Relaxed structures from a DFT study of interstitial Si in AlN (P63mc)

They can include metastable forms and reference structures, such as a clean host or a free molecule. Learned potentials proposed many of the starting structures, and made any amorphous part.

A periodic cell (Al32N32Si), relaxed in HSE06:
65
Lattice="7.7677 2.6908 -4.9791 -1.5535 8.0724 -4.9791 7.7677 2.6908 4.9791" pbc="T T T"
N 4.694 9.74 -8.239
N 7.764 9.864 -8.009
Al 3.171 9.002 -7.463
Al 6.203 8.954 -7.469
N 4.636 6.311 -5.566
N 7.727 6.307 -5.554
N 6.246 8.874 -5.561
N 10.827 11.671 -5.554
N 3.177 9.026 -5.533
N 9.292 8.982 -5.529
Al 7.87 4.502 -5.151
Al 12.461 12.453 -5.152
Al 3.085 7.18 -4.968
Al 7.726 9.886 -4.964
Al 6.206 7.115 -4.944
Al 0.027 7.155 -4.921
Al 9.2 7.204 -4.924
Al 10.789 9.946 -4.924
Al 4.778 9.587 -4.708
N 7.89 4.513 -3.259
Al 6.286 3.542 -3.23
N 4.599 4.516 -3.205
N 1.542 4.514 -3.08
N 10.895 4.489 -3.066
N 3.073 7.164 -3.08
N 13.983 9.839 -3.065
N 7.769 9.861 -3.065
N 6.219 7.113 -3.045
N 9.292 7.18 -3.032
N 12.376 7.2 -3.006
N 10.854 9.882 -3.033
N 4.673 9.681 -2.823
Al 3.095 3.616 -2.483
Al 9.326 3.597 -2.49
Al 7.767 6.2 -2.483
Al 1.543 6.28 -2.452
Al 4.627 6.267 -2.484
Al 10.842 6.261 -2.459
Al 9.317 8.968 -2.463
Al 12.422 8.999 -2.459
Al 0.015 3.655 -2.429
Al 3.052 8.915 -2.429
Al 6.294 8.882 -2.412
Si 5.92 3.741 -0.996
N 1.658 0.84 -0.56
N 2.914 3.602 -0.571
N 9.417 3.601 -0.583
N 7.751 6.186 -0.554
N 10.83 6.275 -0.587
N 4.552 6.422 -0.571
N 6.312 8.9 -0.559
N 9.326 8.963 -0.576
N 13.999 6.264 -0.484
Al 12.373 7.202 -0.103
Al 3.136 1.825 0.033
Al 10.919 4.514 0.035
Al 6.198 7.127 0.034
Al 9.302 7.186 0.011
Al 4.262 4.704 0.123
Al 8.062 4.516 0.266
N 6.746 3.277 0.375
N 10.928 4.505 1.934
Al 6.28 3.545 2.248
N 7.93 4.56 2.153
Al 9.431 3.556 2.566

A periodic cell (Al32N32Si, charge -1, net moment 1 μB), relaxed in HSE06:
65
Lattice="7.7677 2.6908 -4.9791 -1.5535 8.0724 -4.9791 7.7677 2.6908 4.9791" pbc="T T T"
N 4.707 9.721 -8.28
N 7.769 9.86 -8.012
Al 6.201 8.953 -7.478
Al 3.188 9.032 -7.434
N 4.639 6.301 -5.574
N 7.716 6.319 -5.558
N 6.225 8.873 -5.569
N 10.81 11.677 -5.557
N 3.149 8.961 -5.506
N 9.267 8.995 -5.513
Al 7.871 4.504 -5.177
Al 12.459 12.45 -5.176
Al 7.69 9.906 -4.964
Al 6.194 7.118 -4.943
Al 0.029 7.154 -4.928
Al 3.089 7.155 -4.949
Al 9.185 7.211 -4.907
Al 10.771 9.958 -4.907
Al 4.738 9.617 -4.739
N 7.913 4.511 -3.301
Al 6.302 3.533 -3.194
N 4.603 4.513 -3.229
N 1.567 4.516 -3.06
N 10.897 4.486 -3.068
N 3.082 7.141 -3.061
N 13.988 9.839 -3.069
N 7.764 9.863 -3.066
N 6.22 7.106 -3.043
N 9.277 7.178 -3.019
N 12.374 7.202 -3.011
N 10.846 9.896 -3.02
N 4.662 9.663 -2.823
Al 3.132 3.611 -2.456
Al 9.324 3.6 -2.499
Al 4.648 6.238 -2.456
Al 7.75 6.17 -2.455
Al 10.839 6.264 -2.468
Al 9.313 8.969 -2.455
Al 12.419 9 -2.468
Al 0.026 3.664 -2.431
Al 1.547 6.277 -2.435
Al 3.05 8.901 -2.431
Al 6.286 8.878 -2.425
Si 5.931 3.746 -1.012
N 1.662 0.835 -0.574
N 9.406 3.619 -0.59
N 10.84 6.279 -0.595
N 6.317 8.899 -0.573
N 9.329 8.96 -0.568
N 2.891 3.611 -0.549
N 7.792 6.238 -0.527
N 14.007 6.259 -0.523
N 4.527 6.445 -0.549
Al 12.391 7.192 -0.113
Al 3.14 1.824 0.028
Al 10.91 4.522 0.037
Al 6.2 7.124 0.028
Al 9.326 7.194 0.03
Al 4.285 4.696 0.107
Al 8.018 4.534 0.239
N 6.779 3.257 0.404
N 10.934 4.507 1.936
Al 6.291 3.538 2.237
N 7.94 4.578 2.156
Al 9.431 3.564 2.554

A periodic cell (Al32N32Si, charge -2), relaxed in HSE06:
65
Lattice="7.7677 2.6908 -4.9791 -1.5535 8.0724 -4.9791 7.7677 2.6908 4.9791" pbc="T T T"
N 4.681 9.752 -8.268
N 7.743 9.875 -8.038
Al 6.179 8.948 -7.499
Al 3.171 9.005 -7.436
N 4.638 6.269 -5.559
N 6.175 8.803 -5.626
N 7.729 6.318 -5.547
N 3.087 8.868 -5.532
N 9.185 9.043 -5.498
N 10.817 11.666 -5.547
Al 7.84 4.5 -5.157
Al 12.447 12.479 -5.158
Al 0.011 7.164 -4.957
Al 3.074 7.118 -4.945
Al 6.194 7.107 -4.945
Al 9.196 7.249 -4.927
Al 10.744 9.93 -4.927
Al 7.464 10.036 -4.929
Al 4.664 9.59 -4.798
N 7.873 4.517 -3.289
N 4.635 4.495 -3.192
N 1.569 4.545 -3.054
N 10.89 4.497 -3.094
N 3.058 7.124 -3.054
N 13.974 9.839 -3.094
Al 6.293 3.537 -2.992
N 6.213 7.107 -3.041
N 9.299 7.183 -3.038
N 12.407 7.183 -2.991
N 7.742 9.876 -3.034
N 10.853 9.875 -3.038
N 4.599 9.629 -2.857
Al 3.123 3.622 -2.462
Al 9.318 3.621 -2.52
Al 4.634 6.24 -2.462
Al 7.764 6.198 -2.458
Al 10.858 6.267 -2.461
Al 9.299 8.977 -2.474
Al 12.425 8.983 -2.461
Al 0.018 3.698 -2.426
Al 1.506 6.301 -2.406
Al 3.016 8.891 -2.426
Al 6.241 8.89 -2.436
Si 6.104 3.646 -0.782
N 1.641 0.864 -0.578
N 2.928 3.649 -0.568
N 9.44 3.697 -0.647
N 14.023 6.25 -0.621
N 7.841 6.339 -0.554
N 10.868 6.295 -0.58
N 4.513 6.395 -0.569
N 6.282 8.902 -0.578
N 9.316 8.967 -0.584
Al 12.441 7.163 -0.103
Al 3.157 1.837 0.002
Al 10.919 4.529 0.035
Al 6.197 7.103 0.002
Al 9.35 7.225 0.034
Al 4.373 4.646 0.13
Al 8.004 4.612 0.181
N 7.213 3.006 0.483
N 10.929 4.513 1.938
N 7.937 4.649 2.121
Al 6.354 3.502 2.214
Al 9.399 3.596 2.543

A periodic cell (Al32N32Si, charge -4), relaxed in HSE06:
65
Lattice="7.7677 2.6908 -4.9791 -1.5535 8.0724 -4.9791 7.7677 2.6908 4.9791" pbc="T T T"
N 4.67 9.842 -8.079
Al 3.157 9.029 -7.423
Al 6.379 9.172 -7.311
Si 8.916 9.181 -6.056
N 4.772 6.158 -5.579
N 2.997 8.992 -5.569
N 7.796 6.233 -5.488
N 10.911 11.632 -5.489
N 5.843 8.853 -5.348
Al 3.221 7.165 -5.23
Al 7.196 10.18 -5.096
Al 7.773 4.433 -4.961
Al 12.46 12.552 -4.961
Al 4.721 4.433 -4.9
Al 6.227 7.139 -4.92
Al 9.357 6.971 -4.778
Al 4.445 9.865 -4.849
Al 11.055 9.911 -4.779
N 9.789 8.682 -4.611
N 0.064 7.122 -3.49
N 1.659 4.317 -3.359
N 3.292 7.146 -3.358
Al 1.655 6.205 -3.186
N 7.779 4.463 -3.099
N 12.4 7.175 -3.075
N 7.657 9.914 -3.096
N 4.736 4.425 -2.994
N 10.817 4.367 -3.035
N 6.239 7.122 -3.046
N 4.517 9.863 -2.978
N 14.04 9.951 -3.035
N 9.324 6.961 -2.856
N 11.047 9.946 -2.857
Al 9.369 8.925 -2.776
Al 6.137 8.949 -2.577
Al 3.136 3.561 -2.494
Al 10.928 6.144 -2.45
Al 4.684 6.243 -2.493
Al 12.557 8.966 -2.45
Al 6.404 3.461 -2.358
Al 0.095 3.779 -2.417
Al 7.727 6.18 -2.443
Al 2.978 8.77 -2.419
Al 9.214 3.318 -2.332
N 1.52 0.912 -0.696
N 9.393 8.911 -0.728
N 6.169 8.965 -0.697
N 3.096 3.493 -0.578
N 11.02 6.217 -0.6
N 4.723 6.311 -0.578
N 7.679 6.338 -0.59
N 14.001 6.25 -0.569
N 6.152 3.607 -0.46
N 9.221 3.942 -0.371
Al 9.373 7.058 -0.252
Al 7.778 9.843 -0.294
Al 4.572 4.519 0.019
Al 3.023 1.703 0.05
Al 10.898 4.467 0.059
Al 7.647 4.647 0.13
Al 6.236 7.268 0.05
N 10.919 4.466 1.933
N 7.685 4.587 2.001
Al 9.286 3.641 2.403
Al 6.18 3.592 2.532

A periodic cell (Al32N32Si, charge -3, net moment 1 μB), relaxed in HSE06:
65
Lattice="7.7677 2.6908 -4.9791 -1.5535 8.0724 -4.9791 7.7677 2.6908 4.9791" pbc="T T T"
N 4.589 9.766 -8.144
Al 6.022 8.857 -7.315
N 6.843 10.432 -6.993
N 4.662 6.228 -5.585
N 7.787 6.32 -5.602
N 3.072 8.972 -5.579
N 10.876 11.67 -5.602
N 9.335 8.992 -5.45
N 6.049 8.814 -5.367
Al 7.648 9.967 -5.252
Al 7.821 4.52 -5.037
Al 3.112 7.174 -5
Al 9.343 7.183 -4.969
Al 10.906 9.89 -4.969
Al 12.451 12.54 -5.037
Al 4.737 4.472 -4.943
Al 6.196 7.077 -4.922
Al 4.597 9.872 -4.95
N 7.846 4.644 -3.165
Si 0.239 7.068 -3.23
N 1.659 4.315 -3.148
N 4.888 4.385 -3.082
N 10.914 4.6 -3.062
N 6.239 7.13 -3.065
N 3.334 7.216 -3.147
N 9.345 7.198 -3.086
N 12.447 7.196 -3.1
N 13.928 9.821 -3.061
N 4.596 9.926 -3.091
N 7.73 9.919 -3.146
N 10.895 9.881 -3.086
Al 6.155 8.96 -2.681
Al 9.312 9.006 -2.632
Al 6.531 3.436 -2.482
Al 0.026 3.667 -2.516
Al 7.784 6.346 -2.49
Al 10.918 6.351 -2.49
Al 12.413 8.942 -2.49
Al 3.079 8.954 -2.516
Al 10.851 11.659 -2.49
Al 3.252 3.642 -2.439
Al 4.713 6.173 -2.439
Al 9.349 3.857 -2.336
Al 2.03 6.035 -2.336
N 1.547 1.009 -0.808
N 6.141 8.965 -0.808
N 9.367 8.974 -0.742
N 6.257 3.594 -0.578
N 10.946 6.349 -0.606
N 14.033 6.28 -0.612
N 7.775 6.355 -0.6
N 3.139 3.563 -0.531
N 4.724 6.309 -0.53
Al 7.72 9.925 -0.451
N 9.4 3.855 -0.388
Al 3.062 1.758 0.015
Al 4.687 4.5 -0.014
Al 7.758 4.584 0.029
Al 9.352 7.218 -0.021
Al 6.25 7.279 0.015
Al 10.978 4.596 0.058
N 10.953 4.533 1.914
N 7.711 4.558 1.888
Al 9.327 3.691 2.298
Al 6.219 3.616 2.479

A periodic cell (Al32N32Si, net moment 2 μB), relaxed in HSE06:
65
Lattice="7.7677 2.6908 -4.9791 -1.5535 8.0724 -4.9791 7.7677 2.6908 4.9791" pbc="T T T"
N 4.709 9.717 -8.302
N 7.784 9.852 -8.01
Al 6.205 8.979 -7.465
Al 3.182 9.034 -7.441
N 4.661 6.339 -5.556
N 7.759 6.348 -5.565
N 10.807 11.625 -5.565
N 3.152 8.977 -5.501
N 6.196 8.975 -5.53
N 9.308 8.971 -5.518
Al 7.913 4.534 -5.198
Al 12.454 12.399 -5.197
Al 7.756 9.868 -4.958
Al 0.037 7.149 -4.93
Al 3.109 7.17 -4.928
Al 6.212 7.167 -4.939
Al 9.272 7.195 -4.907
Al 10.828 9.891 -4.907
Al 4.684 9.738 -4.744
Al 6.315 3.523 -3.478
N 4.622 4.502 -3.287
N 7.917 4.509 -3.324
N 7.785 9.851 -3.066
N 1.591 4.489 -3.036
N 10.889 4.464 -3.046
N 3.118 7.133 -3.037
N 6.224 7.117 -3.046
N 9.276 7.17 -3.017
N 10.853 9.9 -3.017
N 14.002 9.857 -3.045
N 12.336 7.224 -2.842
N 4.681 9.735 -2.842
Al 3.176 3.598 -2.456
Al 9.303 3.583 -2.487
Al 4.681 6.205 -2.455
Al 7.744 6.173 -2.462
Al 0.036 3.651 -2.44
Al 10.797 6.24 -2.434
Al 1.569 6.264 -2.438
Al 3.065 8.899 -2.44
Al 6.295 8.887 -2.444
Al 9.331 8.959 -2.44
Al 12.418 9.048 -2.434
Si 5.91 3.767 -1.304
N 1.667 0.835 -0.59
N 9.303 3.593 -0.552
N 10.818 6.24 -0.578
N 6.319 8.894 -0.589
N 3.048 3.603 -0.501
N 7.78 6.229 -0.521
N 4.612 6.314 -0.5
N 14.016 6.254 -0.514
N 9.348 8.949 -0.546
Al 12.352 7.214 -0.179
Al 3.14 1.796 0.047
Al 10.878 4.483 0.039
Al 6.225 7.137 0.048
Al 9.324 7.169 0.051
Al 7.888 4.522 0.236
Al 4.462 4.594 0.272
N 6.265 3.554 0.356
N 10.926 4.497 1.933
N 7.887 4.525 2.138
Al 6.232 3.572 2.365
Al 9.429 3.551 2.535

A periodic cell (Al32N32Si, charge +4), relaxed in DD-RSH-CAM:
65
Lattice="7.7677 2.6908 -4.9791 -1.5535 8.0724 -4.9791 7.7677 2.6908 4.9791" pbc="T T T"
N 7.733 9.834 -8.086
N 4.667 9.857 -8.084
Al 6.2 8.927 -7.469
N 4.664 6.228 -5.571
N 3.192 8.876 -5.64
N 6.234 8.92 -5.569
N 9.283 9.076 -5.632
N 10.835 11.683 -5.593
N 7.797 6.117 -5.503
Al 9.282 7.362 -5.222
Si 7.623 4.391 -5.1
Al 3.114 7.112 -4.999
Al 6.163 7.15 -4.956
Al 4.688 9.831 -4.998
Al 7.722 9.873 -4.955
Al 10.864 9.883 -5
Al 12.408 12.505 -4.987
Al 4.626 4.488 -4.928
Al 9.384 5.415 -3.99
N 7.831 4.52 -3.259
N 10.765 4.517 -3.153
N 9.295 7.066 -3.155
N 3.075 7.182 -3.111
N 6.155 7.169 -3.077
N 12.427 7.16 -3.073
N 7.741 9.84 -3.061
N 10.854 9.814 -3.11
N 13.969 9.836 -3.063
N 4.617 9.857 -3.102
N 1.525 4.473 -3.017
N 4.641 4.463 -3.048
Al 1.534 6.303 -2.551
Al 10.91 11.598 -2.555
Al 6.165 3.543 -2.489
Al 3.08 3.559 -2.505
Al 4.607 6.272 -2.476
Al 3.084 8.958 -2.517
Al 6.165 8.96 -2.492
Al 9.303 8.96 -2.505
Al 12.42 8.954 -2.492
Al 9.311 3.444 -2.407
Al 7.633 6.346 -2.403
Al 10.97 6.33 -2.355
N 6.193 3.565 -0.611
N 9.281 3.59 -0.569
N 4.615 6.247 -0.588
N 7.735 6.263 -0.567
N 13.991 6.278 -0.593
N 6.179 8.947 -0.601
N 9.292 8.949 -0.606
N 1.433 0.977 -0.537
N 2.987 3.51 -0.518
N 10.857 6.269 -0.522
Al 3.249 1.655 -0.267
Al 4.636 4.468 0.013
Al 7.725 4.473 0.011
Al 10.849 4.465 0.039
Al 6.161 7.157 0.018
Al 9.282 7.168 0.037
Al 7.718 9.812 -0.004
N 7.742 4.458 1.902
N 10.863 4.444 1.967
Al 6.196 3.559 2.428
Al 9.28 3.564 2.443
Al 7.737 6.237 2.446

A periodic cell (Al32N32Si, charge +3, net moment 1 μB), relaxed in DD-RSH-CAM:
65
Lattice="7.7677 2.6908 -4.9791 -1.5535 8.0724 -4.9791 7.7677 2.6908 4.9791" pbc="T T T"
N 4.807 9.98 -8.013
N 7.629 9.982 -8.014
Al 3.11 8.992 -7.439
Al 6.219 8.797 -7.257
N 7.77 6.34 -5.571
N 3.139 9.013 -5.559
N 9.309 9.009 -5.565
N 10.852 11.676 -5.569
N 4.666 6.309 -5.546
N 6.223 8.977 -5.449
Al 7.782 4.551 -5.262
Al 12.405 12.559 -5.24
Al 4.646 4.525 -4.963
Al 3.125 7.21 -4.973
Al 9.325 7.21 -4.966
Al 10.874 9.894 -4.966
Al 6.208 7.157 -4.918
Al 4.658 9.889 -4.906
Al 7.792 9.884 -4.906
Si 7.768 2.732 -3.629
N 1.528 4.544 -3.077
N 4.619 4.542 -3.056
N 10.909 4.537 -3.068
N 6.219 7.145 -3.051
N 3.071 7.217 -3.077
N 9.318 7.177 -3.069
N 12.413 7.217 -3.051
N 10.9 9.917 -3.068
N 13.981 9.861 -3.069
N 7.772 4.353 -3.022
N 4.673 9.882 -3.018
N 7.797 9.881 -3.022
Al 0.011 3.627 -2.495
Al 3.074 3.642 -2.461
Al 1.566 6.304 -2.471
Al 4.626 6.33 -2.461
Al 7.777 6.312 -2.461
Al 10.889 6.326 -2.459
Al 3.11 8.989 -2.493
Al 6.237 8.954 -2.526
Al 9.366 8.975 -2.496
Al 12.423 8.982 -2.459
Al 6.032 3.727 -2.272
Al 9.504 3.721 -2.272
N 1.609 0.94 -0.627
N 3.103 3.631 -0.573
N 4.649 6.31 -0.573
N 7.774 6.277 -0.579
N 10.879 6.307 -0.567
N 13.955 6.325 -0.621
N 6.231 8.95 -0.625
N 9.366 8.976 -0.597
N 6.198 3.629 -0.465
N 9.349 3.625 -0.464
Al 7.82 9.867 -0.25
Al 3.133 1.847 0.003
Al 6.21 7.175 0.002
Al 9.328 7.192 0.005
Al 4.614 4.544 0.062
Al 7.774 4.524 0.075
Al 10.917 4.549 0.062
N 10.933 4.545 1.929
N 7.787 4.514 1.967
Al 6.194 3.628 2.453
Al 9.377 3.623 2.45

A periodic cell (Al32N32Si, charge +2), relaxed in DD-RSH-CAM:
65
Lattice="7.7677 2.6908 -4.9791 -1.5535 8.0724 -4.9791 7.7677 2.6908 4.9791" pbc="T T T"
Si 6.224 10.757 -8.599
N 4.799 9.94 -7.938
N 7.641 9.94 -7.925
Al 3.123 8.978 -7.452
Al 6.219 8.769 -7.245
N 4.636 6.293 -5.569
N 7.767 6.252 -5.578
N 3.133 8.983 -5.569
N 9.321 8.97 -5.568
N 10.898 11.675 -5.578
N 6.227 8.922 -5.436
Al 7.774 4.416 -5.264
Al 12.492 12.587 -5.266
Al 3.087 7.186 -4.986
Al 9.31 7.164 -4.983
Al 10.88 9.883 -4.982
Al 6.208 7.09 -4.942
Al 7.799 9.849 -4.932
Al 4.655 9.853 -4.934
N 1.519 4.515 -3.085
N 4.623 4.507 -3.08
N 10.898 4.508 -3.079
N 6.213 7.086 -3.087
N 3.064 7.19 -3.085
N 9.301 7.15 -3.083
N 12.384 7.202 -3.091
N 13.974 9.835 -3.079
N 4.667 9.854 -3.058
N 7.792 9.853 -3.058
N 10.887 9.897 -3.083
N 7.773 4.328 -2.962
Al 6.231 8.901 -2.59
Al 3.073 3.616 -2.484
Al 1.547 6.283 -2.478
Al 4.62 6.294 -2.484
Al 7.769 6.262 -2.474
Al 10.873 6.303 -2.48
Al 3.116 8.97 -2.501
Al 9.348 8.954 -2.504
Al 12.407 8.959 -2.48
Al 6.038 3.69 -2.276
Al 9.497 3.684 -2.267
N 1.657 0.948 -0.728
N 13.886 6.335 -0.72
N 6.223 8.854 -0.729
N 3.099 3.605 -0.596
N 4.642 6.277 -0.596
N 7.769 6.25 -0.591
N 10.851 6.294 -0.59
N 9.309 8.977 -0.601
N 6.189 3.603 -0.467
N 9.369 3.601 -0.458
Al 7.721 9.894 -0.297
Al 3.131 1.819 -0.025
Al 4.601 4.519 0.036
Al 7.777 4.497 0.045
Al 10.946 4.534 0.037
Al 6.205 7.143 -0.025
Al 9.302 7.187 -0.007
Al 12.395 7.195 -0.021
N 7.782 4.486 1.921
N 10.952 4.531 1.893
Al 6.175 3.611 2.395
Al 9.388 3.608 2.389
Al 7.772 6.271 2.478

A periodic cell (Al32N32Si, charge +1, net moment 1 μB), relaxed in DD-RSH-CAM:
65
Lattice="7.7677 2.6908 -4.9791 -1.5535 8.0724 -4.9791 7.7677 2.6908 4.9791" pbc="T T T"
N 4.716 9.88 -8.052
Al 3.137 8.995 -7.452
Al 6.175 8.97 -7.327
N 7.845 9.919 -7.302
N 4.652 6.292 -5.56
N 7.772 6.295 -5.561
N 3.101 8.978 -5.566
N 10.874 11.68 -5.55
N 6.165 8.962 -5.429
N 9.404 8.933 -5.334
Al 7.774 9.884 -5.053
Al 4.67 4.51 -4.963
Al 7.782 4.486 -5.002
Al 6.204 7.142 -4.974
Al 3.072 7.184 -4.987
Al 4.605 9.907 -4.973
Al 12.457 12.568 -4.995
Al 9.342 7.102 -4.924
Al 10.961 9.909 -4.931
Si 0.534 7.494 -3.902
N 4.681 4.489 -3.066
N 7.805 4.486 -3.057
N 6.216 7.121 -3.114
N 9.333 7.122 -3.072
N 12.427 7.213 -3.065
N 4.573 9.917 -3.108
N 10.947 9.918 -3.077
N 14.007 9.942 -3.069
N 1.579 4.529 -3.046
N 10.84 4.507 -3.017
N 3.126 7.156 -3.014
N 7.745 9.875 -2.977
Al 6.062 8.909 -2.692
Al 9.434 8.927 -2.666
Al 0.002 3.639 -2.471
Al 3.147 3.596 -2.463
Al 6.233 3.599 -2.489
Al 4.701 6.259 -2.461
Al 7.766 6.3 -2.48
Al 10.902 6.315 -2.456
Al 3.084 8.979 -2.459
Al 12.46 8.999 -2.471
Al 9.307 3.819 -2.189
Al 1.748 6.175 -2.19
Al 7.672 9.832 -0.998
N 1.525 0.995 -0.795
N 6.084 8.917 -0.812
N 9.378 8.926 -0.786
N 3.126 3.573 -0.569
N 6.216 3.612 -0.595
N 4.691 6.277 -0.569
N 7.771 6.322 -0.584
N 10.89 6.309 -0.567
N 13.985 6.293 -0.572
N 9.313 3.696 -0.354
Al 3.082 1.758 -0.007
Al 4.66 4.494 0.018
Al 6.224 7.231 -0.014
Al 9.331 7.215 -0.014
Al 7.696 4.563 0.051
Al 10.939 4.552 0.052
N 10.94 4.532 1.904
N 7.7 4.562 1.901
Al 9.315 3.735 2.307
Al 6.195 3.617 2.511

A periodic cell (Al32N32Si), relaxed in DD-RSH-CAM:
65
Lattice="7.7677 2.6908 -4.9791 -1.5535 8.0724 -4.9791 7.7677 2.6908 4.9791" pbc="T T T"
N 4.693 9.741 -8.236
N 7.764 9.864 -8.013
Al 3.17 9.001 -7.465
Al 6.205 8.953 -7.47
N 4.637 6.309 -5.566
N 7.727 6.304 -5.556
N 6.249 8.873 -5.56
N 10.829 11.673 -5.556
N 3.178 9.026 -5.533
N 9.293 8.981 -5.529
Al 7.87 4.502 -5.143
Al 12.46 12.453 -5.144
Al 3.086 7.178 -4.967
Al 7.729 9.884 -4.962
Al 6.207 7.115 -4.947
Al 0.027 7.156 -4.925
Al 9.199 7.201 -4.927
Al 10.79 9.949 -4.927
Al 4.782 9.588 -4.71
N 7.889 4.512 -3.256
Al 6.286 3.543 -3.226
N 4.598 4.516 -3.203
N 1.54 4.514 -3.079
N 10.895 4.489 -3.065
N 3.072 7.165 -3.08
N 13.983 9.839 -3.064
N 7.769 9.861 -3.062
N 6.219 7.115 -3.046
N 9.293 7.18 -3.035
N 12.373 7.202 -3.01
N 10.854 9.881 -3.035
N 4.673 9.681 -2.831
Al 3.092 3.615 -2.485
Al 9.327 3.597 -2.491
Al 7.768 6.202 -2.485
Al 1.542 6.28 -2.454
Al 4.627 6.269 -2.485
Al 10.842 6.262 -2.458
Al 9.317 8.967 -2.463
Al 12.422 8.998 -2.458
Al 0.015 3.65 -2.429
Al 3.056 8.917 -2.429
Al 6.291 8.884 -2.411
Si 5.92 3.743 -0.986
N 1.656 0.843 -0.561
N 2.913 3.602 -0.57
N 9.419 3.599 -0.581
N 7.751 6.184 -0.554
N 10.831 6.276 -0.587
N 4.55 6.423 -0.57
N 6.309 8.9 -0.56
N 9.326 8.963 -0.576
N 14 6.264 -0.473
Al 12.373 7.202 -0.097
Al 3.135 1.825 0.035
Al 10.921 4.513 0.033
Al 6.197 7.129 0.035
Al 9.304 7.186 0.013
Al 4.254 4.709 0.123
Al 8.064 4.513 0.265
N 6.749 3.275 0.37
N 10.926 4.504 1.933
N 7.93 4.559 2.147
Al 6.281 3.545 2.235
Al 9.429 3.558 2.567

A periodic cell (Al32N32Si, charge -1, net moment 1 μB), relaxed in DD-RSH-CAM:
65
Lattice="7.7677 2.6908 -4.9791 -1.5535 8.0724 -4.9791 7.7677 2.6908 4.9791" pbc="T T T"
N 4.706 9.723 -8.276
N 7.769 9.861 -8.016
Al 6.202 8.953 -7.479
Al 3.186 9.03 -7.436
N 4.639 6.299 -5.573
N 7.717 6.316 -5.559
N 6.228 8.872 -5.568
N 10.813 11.678 -5.559
N 3.151 8.96 -5.506
N 9.269 8.994 -5.515
Al 7.87 4.504 -5.168
Al 12.458 12.452 -5.168
Al 7.694 9.903 -4.962
Al 6.197 7.117 -4.945
Al 0.028 7.154 -4.932
Al 3.089 7.155 -4.949
Al 9.185 7.209 -4.911
Al 10.773 9.96 -4.911
Al 4.743 9.617 -4.741
N 7.911 4.51 -3.297
Al 6.301 3.533 -3.188
N 4.601 4.514 -3.226
N 1.564 4.516 -3.06
N 10.898 4.486 -3.067
N 3.08 7.143 -3.061
N 13.988 9.839 -3.067
N 7.765 9.863 -3.063
N 6.22 7.107 -3.044
N 9.278 7.178 -3.022
N 12.371 7.203 -3.014
N 10.847 9.895 -3.023
N 4.662 9.664 -2.829
Al 3.128 3.61 -2.458
Al 9.325 3.599 -2.499
Al 4.647 6.242 -2.459
Al 7.751 6.173 -2.457
Al 10.84 6.265 -2.466
Al 9.314 8.969 -2.456
Al 12.418 8.999 -2.466
Al 0.026 3.66 -2.431
Al 1.546 6.278 -2.437
Al 3.053 8.903 -2.431
Al 6.282 8.879 -2.424
Si 5.93 3.746 -1
N 1.66 0.838 -0.574
N 9.408 3.616 -0.588
N 10.842 6.279 -0.594
N 4.526 6.446 -0.55
N 6.313 8.899 -0.574
N 9.329 8.96 -0.569
N 2.89 3.612 -0.55
N 7.793 6.237 -0.527
N 14.007 6.259 -0.513
Al 12.39 7.192 -0.107
Al 3.139 1.824 0.03
Al 10.912 4.521 0.034
Al 6.2 7.125 0.029
Al 9.326 7.193 0.03
Al 4.277 4.701 0.107
Al 8.021 4.53 0.238
N 6.784 3.254 0.4
N 10.932 4.506 1.935
N 7.939 4.577 2.15
Al 6.291 3.538 2.225
Al 9.429 3.566 2.555

A periodic cell (Al32N32Si, charge -2), relaxed in DD-RSH-CAM:
65
Lattice="7.7677 2.6908 -4.9791 -1.5535 8.0724 -4.9791 7.7677 2.6908 4.9791" pbc="T T T"
N 4.681 9.753 -8.265
N 7.744 9.875 -8.039
Al 6.18 8.947 -7.498
Al 3.169 9.005 -7.437
N 4.639 6.268 -5.559
N 6.177 8.804 -5.624
N 7.729 6.316 -5.549
N 3.09 8.868 -5.531
N 9.191 9.039 -5.501
N 10.819 11.667 -5.549
Al 7.84 4.5 -5.151
Al 12.447 12.479 -5.152
Al 0.012 7.164 -4.958
Al 3.074 7.119 -4.946
Al 6.196 7.108 -4.948
Al 9.196 7.246 -4.929
Al 10.746 9.932 -4.93
Al 7.465 10.036 -4.927
Al 4.67 9.59 -4.797
N 7.872 4.516 -3.286
N 4.634 4.495 -3.192
N 1.567 4.544 -3.055
N 10.89 4.497 -3.091
N 3.057 7.126 -3.055
N 13.974 9.84 -3.091
Al 6.292 3.538 -2.992
N 6.213 7.109 -3.043
N 9.298 7.183 -3.04
N 12.402 7.186 -2.994
N 7.741 9.877 -3.032
N 10.852 9.876 -3.04
N 4.6 9.63 -2.86
Al 3.122 3.621 -2.463
Al 9.319 3.62 -2.518
Al 4.634 6.242 -2.463
Al 7.764 6.199 -2.458
Al 10.857 6.268 -2.461
Al 9.299 8.978 -2.474
Al 12.424 8.983 -2.461
Al 0.019 3.693 -2.427
Al 1.507 6.3 -2.409
Al 3.021 8.893 -2.427
Al 6.239 8.89 -2.434
Si 6.103 3.647 -0.778
N 1.64 0.866 -0.578
N 2.928 3.648 -0.568
N 9.441 3.695 -0.644
N 7.842 6.336 -0.552
N 10.868 6.294 -0.58
N 14.022 6.25 -0.614
N 4.514 6.396 -0.569
N 6.28 8.902 -0.578
N 9.317 8.967 -0.584
Al 12.438 7.164 -0.101
Al 3.157 1.835 0.004
Al 10.92 4.527 0.031
Al 6.199 7.104 0.004
Al 9.349 7.225 0.033
Al 4.367 4.649 0.13
Al 8.006 4.607 0.181
N 7.21 3.007 0.48
N 10.927 4.512 1.936
N 7.937 4.648 2.118
Al 6.353 3.503 2.208
Al 9.398 3.598 2.545
